Relaxed structures: CaBi2ZrO6

In CaBi2ZrO6 at 6 GPa, every Zr atom was replaced by Ti, Sn or Hf. Each began in the structure of CaBi2ZrO6, and the atoms and the lattice relaxed at 6 GPa within its symmetry.

CaBi2ZrO6 (R3), at 6 GPa, relaxed in AM05 (SIESTA):
{"group": "R3", "cell": {"a": 5.845, "c": 14.364}, "sites": [["Bi", "3a", 0, 0, 0.2247], ["Bi", "3a", 0, 0, 0.7246], ["Ca", "3a", 0, 0, 0.9979], ["O", "9b", 0.0119, 0.4054, 0.7747], ["O", "9b", 0.0239, 0.744, 0.6055], ["Zr", "3a", 0, 0, 0.5022]]}

CaBi2TiO6 (R3), at 6 GPa, relaxed in r2SCAN (our DFT code):
{"group": "R3", "cell": {"a": 5.733, "c": 13.934}, "sites": [["Bi", "3a", 0, 0, 0.277], ["Bi", "3a", 0, 0, 0.7731], ["Ca", "3a", 0, 0, 0.0023], ["O", "9b", 0.0066, 0.4206, 0.2245], ["O", "9b", 0.0864, 0.6943, 0.0623], ["Ti", "3a", 0, 0, 0.4974]]}

CaBi2TiO6 (R3), at 6 GPa, relaxed in PBEsol (our DFT code):
{"group": "R3", "cell": {"a": 5.708, "c": 13.847}, "sites": [["Bi", "3a", 0, 0, 0.275], ["Bi", "3a", 0, 0, 0.7719], ["Ca", "3a", 0, 0, 0.0021], ["O", "9b", 0.007, 0.4177, 0.2252], ["O", "9b", 0.0854, 0.6945, 0.0628], ["Ti", "3a", 0, 0, 0.4973]]}

CaBi2TiO6 (R3), at 6 GPa, relaxed in AM05 (SIESTA):
{"group": "R3", "cell": {"a": 5.731, "c": 13.91}, "sites": [["Bi", "3a", 0, 0, 0.2724], ["Bi", "3a", 0, 0, 0.77], ["Ca", "3a", 0, 0, 0.0013], ["O", "9b", 0.0085, 0.4185, 0.2258], ["O", "9b", 0.0881, 0.6993, 0.064], ["Ti", "3a", 0, 0, 0.497]]}

CaBi2SnO6 (R3), at 6 GPa, relaxed in r2SCAN (our DFT code):
{"group": "R3", "cell": {"a": 5.822, "c": 14.235}, "sites": [["Bi", "3a", 0, 0, 0.2768], ["Bi", "3a", 0, 0, 0.7776], ["Ca", "3a", 0, 0, 0.003], ["O", "9b", 0.0787, 0.344, 0.5583], ["O", "9b", 0.0838, 0.6946, 0.0611], ["Sn", "3a", 0, 0, 0.4946]]}

CaBi2SnO6 (R3), at 6 GPa, relaxed in PBEsol (our DFT code):
{"group": "R3", "cell": {"a": 5.8, "c": 14.219}, "sites": [["Bi", "3a", 0, 0, 0.2235], ["Bi", "3a", 0, 0, 0.7246], ["Ca", "3a", 0, 0, 0.9974], ["O", "9b", 0.0112, 0.4089, 0.7743], ["O", "9b", 0.0271, 0.7476, 0.6053], ["Sn", "3a", 0, 0, 0.5054]]}

CaBi2SnO6 (R3), at 6 GPa, relaxed in AM05 (SIESTA):
{"group": "R3", "cell": {"a": 5.836, "c": 14.386}, "sites": [["Bi", "3a", 0, 0, 0.2744], ["Bi", "3a", 0, 0, 0.7759], ["Ca", "3a", 0, 0, 0.0023], ["O", "9b", 0.0749, 0.3459, 0.5595], ["O", "9b", 0.0799, 0.6948, 0.0615], ["Sn", "3a", 0, 0, 0.4946]]}

CaBi2HfO6 (R3), at 6 GPa, relaxed in r2SCAN (our DFT code) (doubtful: two programs disagree under PBEsol):
{"group": "R3", "cell": {"a": 5.842, "c": 14.252}, "sites": [["Bi", "3a", 0, 0, 0.2782], ["Bi", "3a", 0, 0, 0.7779], ["Ca", "3a", 0, 0, 0.0034], ["Hf", "3a", 0, 0, 0.4974], ["O", "9b", 0.0775, 0.3459, 0.5576], ["O", "9b", 0.0802, 0.6893, 0.06]]}

CaBi2HfO6 (R3), at 6 GPa, relaxed in PBEsol (our DFT code) (doubtful: two programs disagree under PBEsol):
{"group": "R3", "cell": {"a": 5.811, "c": 14.213}, "sites": [["Bi", "3a", 0, 0, 0.2767], ["Bi", "3a", 0, 0, 0.7766], ["Ca", "3a", 0, 0, 0.0028], ["Hf", "3a", 0, 0, 0.4973], ["O", "9b", 0.0736, 0.3452, 0.5583], ["O", "9b", 0.0778, 0.6887, 0.0606]]}

CaBi2HfO6 (R3), at 6 GPa, relaxed in AM05 (SIESTA):
{"group": "R3", "cell": {"a": 5.828, "c": 14.339}, "sites": [["Bi", "3a", 0, 0, 0.2249], ["Bi", "3a", 0, 0, 0.7253], ["Ca", "3a", 0, 0, 0.9983], ["Hf", "3a", 0, 0, 0.5034], ["O", "9b", 0.0089, 0.4058, 0.7745], ["O", "9b", 0.0257, 0.746, 0.6048]]}
